Relaxed structures: KAcCl4

In KAcCl4, one K atom in 4 was replaced by Li, Cs or Ba. All runs used one cell of 24 atoms, in which the atoms and the lattice relaxed.

KAcCl4 (P4/mmm), relaxed in r2SCAN:
{"group": "P4/mmm", "cell": {"a": 4.995, "c": 7.385}, "sites": [["Ac", "1d", 0.5, 0.5, 0.5], ["Cl", "4i", 0, 0.5, 0.2696], ["K", "1a", 0, 0, 0]]}

KAcCl4 (P4/mmm), relaxed in r2SCAN+D4:
{"group": "P4/mmm", "cell": {"a": 4.98, "c": 7.33}, "sites": [["Ac", "1d", 0.5, 0.5, 0.5], ["Cl", "4i", 0, 0.5, 0.2681], ["K", "1a", 0, 0, 0]]}

Li substituting for K in KAcCl4 (P4/mmm), 1 in 4, relaxed in r2SCAN:
{"group": "Fmm2", "cell": {"a": 14.07, "b": 14.548, "c": 14.143}, "sites": [["Ac", "8b", 0.25, 0.25, 0.4934], ["Ac", "8c", 0, 0.246, 0.2491], ["Cl", "16e", 0.1206, 0.1247, 0.119], ["Cl", "16e", 0.124, 0.1374, 0.872], ["Cl", "16e", 0.1254, 0.1295, 0.372], ["Cl", "16e", 0.126, 0.1391, 0.6227], ["K", "4a", 0, 0, 0.5014], ["K", "8d", 0.2447, 0, 0.7483], ["Li", "4a", 0, 0, 0.0725]]}

Li substituting for K in KAcCl4 (P4/mmm), 1 in 4, relaxed in PBEsol:
{"group": "Fmm2", "cell": {"a": 13.879, "b": 14.431, "c": 13.953}, "sites": [["Ac", "8b", 0.25, 0.25, 0.4934], ["Ac", "8c", 0, 0.2451, 0.2489], ["Cl", "16e", 0.1208, 0.1247, 0.1186], ["Cl", "16e", 0.1236, 0.1383, 0.8719], ["Cl", "16e", 0.1256, 0.1295, 0.3722], ["Cl", "16e", 0.1258, 0.1401, 0.6229], ["K", "4a", 0, 0, 0.5018], ["K", "8d", 0.244, 0, 0.7484], ["Li", "4a", 0, 0, 0.0726]]}

Li substituting for K in KAcCl4 (P4/mmm), 1 in 4, relaxed in r2SCAN+D4:
{"group": "Fmm2", "cell": {"a": 14.025, "b": 14.426, "c": 14.09}, "sites": [["Ac", "8b", 0.25, 0.25, 0.4937], ["Ac", "8c", 0, 0.247, 0.2492], ["Cl", "16e", 0.1205, 0.1247, 0.119], ["Cl", "16e", 0.1237, 0.1356, 0.8727], ["Cl", "16e", 0.1254, 0.1294, 0.3719], ["Cl", "16e", 0.1261, 0.1377, 0.6228], ["K", "4a", 0, 0, 0.501], ["K", "8d", 0.2453, 0, 0.7483], ["Li", "4a", 0, 0, 0.0697]]}

Li substituting for K in KAcCl4 (P4/mmm), 1 in 4, relaxed in HSE06:
{"group": "Fmm2", "cell": {"a": 14.06, "b": 14.687, "c": 14.151}, "sites": [["Ac", "8b", 0.25, 0.25, 0.4927], ["Ac", "8c", 0, 0.244, 0.2487], ["Cl", "16e", 0.1203, 0.1244, 0.1188], ["Cl", "16e", 0.124, 0.1406, 0.871], ["Cl", "16e", 0.1256, 0.1299, 0.3722], ["Cl", "16e", 0.1259, 0.1422, 0.6225], ["K", "4a", 0, 0, 0.5021], ["K", "8d", 0.2432, 0, 0.7485], ["Li", "4a", 0, 0, 0.0781]]}

Cs substituting for K in KAcCl4 (P4/mmm), 1 in 4, relaxed in r2SCAN:
{"group": "I4/mmm", "cell": {"a": 10.025, "c": 15.199}, "sites": [["Ac", "8f", 0.25, 0.25, 0.25], ["Cl", "16n", 0, 0.2479, 0.3639], ["Cl", "16n", 0, 0.2578, 0.1406], ["Cs", "2a", 0, 0, 0], ["K", "2b", 0, 0, 0.5], ["K", "4c", 0, 0.5, 0]]}

Cs substituting for K in KAcCl4 (P4/mmm), 1 in 4, relaxed in PBEsol:
{"group": "I4/mmm", "cell": {"a": 9.884, "c": 15.069}, "sites": [["Ac", "8f", 0.25, 0.25, 0.25], ["Cl", "16n", 0, 0.2481, 0.3632], ["Cl", "16n", 0, 0.2572, 0.1407], ["Cs", "2a", 0, 0, 0], ["K", "2b", 0, 0, 0.5], ["K", "4c", 0, 0.5, 0]]}

Cs substituting for K in KAcCl4 (P4/mmm), 1 in 4, relaxed in HSE06:
{"group": "I4/mmm", "cell": {"a": 10.02, "c": 15.338}, "sites": [["Ac", "8f", 0.25, 0.25, 0.25], ["Cl", "16n", 0, 0.2482, 0.3622], ["Cl", "16n", 0, 0.2569, 0.1419], ["Cs", "2a", 0, 0, 0], ["K", "2b", 0, 0, 0.5], ["K", "4c", 0, 0.5, 0]]}

Ba substituting for K in KAcCl4 (P4/mmm), 1 in 4, relaxed in r2SCAN:
{"group": "I4/mmm", "cell": {"a": 10.044, "c": 14.707}, "sites": [["Ac", "8f", 0.25, 0.25, 0.25], ["Ba", "2a", 0, 0, 0], ["Cl", "16n", 0, 0.2478, 0.1304], ["Cl", "16n", 0, 0.2524, 0.3643], ["K", "2b", 0, 0, 0.5], ["K", "4c", 0, 0.5, 0]]}

Ba substituting for K in KAcCl4 (P4/mmm), 1 in 4, relaxed in PBEsol:
{"group": "I4/mmm", "cell": {"a": 9.898, "c": 14.565}, "sites": [["Ac", "8f", 0.25, 0.25, 0.25], ["Ba", "2a", 0, 0, 0], ["Cl", "16n", 0, 0.2473, 0.1306], ["Cl", "16n", 0, 0.2525, 0.364], ["K", "2b", 0, 0, 0.5], ["K", "4c", 0, 0.5, 0]]}

Ba substituting for K in KAcCl4 (P4/mmm), 1 in 4, relaxed in r2SCAN+D4:
{"group": "I4/mmm", "cell": {"a": 10.006, "c": 14.624}, "sites": [["Ac", "8f", 0.25, 0.25, 0.25], ["Ba", "2a", 0, 0, 0], ["Cl", "16n", 0, 0.2483, 0.13], ["Cl", "16n", 0, 0.2525, 0.365], ["K", "2b", 0, 0, 0.5], ["K", "4c", 0, 0.5, 0]]}
